Relaxed structures: TiPtNiAl3

Films of TiPtNiAl3 with (010) faces were cut to different thicknesses. Each has the bulk's composition, and bare surfaces. Indices refer to the conventional cell of the ordered crystal (Amm2). The in-plane lattice was held at the bulk's, and all atoms relaxed.

The (010) surface of TiPtNiAl3 (Amm2), 3.9 Å film, relaxed in PBEsol (VASP):
12
Lattice="11.7025 0 0 0 3.6854 0 0 0 14.9397" pbc="T T F"
Ti 9.747 0 6.258
Al 0.327 1.843 6.281
Al 7.566 1.843 6.288
Al 3.802 1.843 6.607
Pt 5.662 0 6.877
Ni 2.154 0 7
Ni 8.005 0 7.939
Pt 11.513 0 8.063
Al 9.653 1.843 8.333
Ti 3.895 0 8.681
Al 1.714 1.843 8.651
Al 6.178 1.843 8.659

The (010) surface of TiPtNiAl3 (Amm2), 5.8 Å film, relaxed in PBEsol (VASP):
18
Lattice="11.7025 0 0 0 3.6854 0 0 0 16.8793" pbc="T T F"
Al 3.883 1.843 6.366
Al 7.69 1.843 6.415
Ti 9.723 0 6.452
Al 0.102 1.843 6.451
Pt 5.856 0 6.655
Ni 2.043 0 6.802
Ti 3.878 0 8.44
Ni 7.921 0 8.44
Pt 11.593 0 8.44
Al 1.871 1.843 8.44
Al 5.973 1.843 8.44
Al 9.639 1.843 8.44
Ni 2.043 0 10.077
Pt 5.856 0 10.224
Ti 9.723 0 10.427
Al 0.102 1.843 10.428
Al 3.883 1.843 10.513
Al 7.69 1.843 10.464

The (010) surface of TiPtNiAl3 (Amm2), 7.8 Å film, relaxed in PBEsol (VASP):
24
Lattice="11.7025 0 0 0 3.6854 0 0 0 18.819" pbc="T T F"
Ti 9.718 0 6.438
Al 0.14 1.843 6.444
Al 3.864 1.843 6.359
Al 7.668 1.843 6.457
Pt 5.837 0 6.677
Ni 2.065 0 6.763
Ti 3.858 0 8.421
Ni 7.87 0 8.446
Pt 11.7 0 8.41
Al 9.688 1.843 8.381
Al 1.908 1.843 8.491
Al 5.9 1.843 8.49
Al 0.048 1.843 10.329
Al 7.759 1.843 10.328
Ni 2.018 0 10.373
Pt 5.849 0 10.409
Ti 9.709 0 10.398
Al 3.837 1.843 10.438
Ni 7.916 0 12.056
Pt 11.688 0 12.142
Ti 3.867 0 12.381
Al 1.816 1.843 12.362
Al 5.991 1.843 12.375
Al 9.716 1.843 12.46
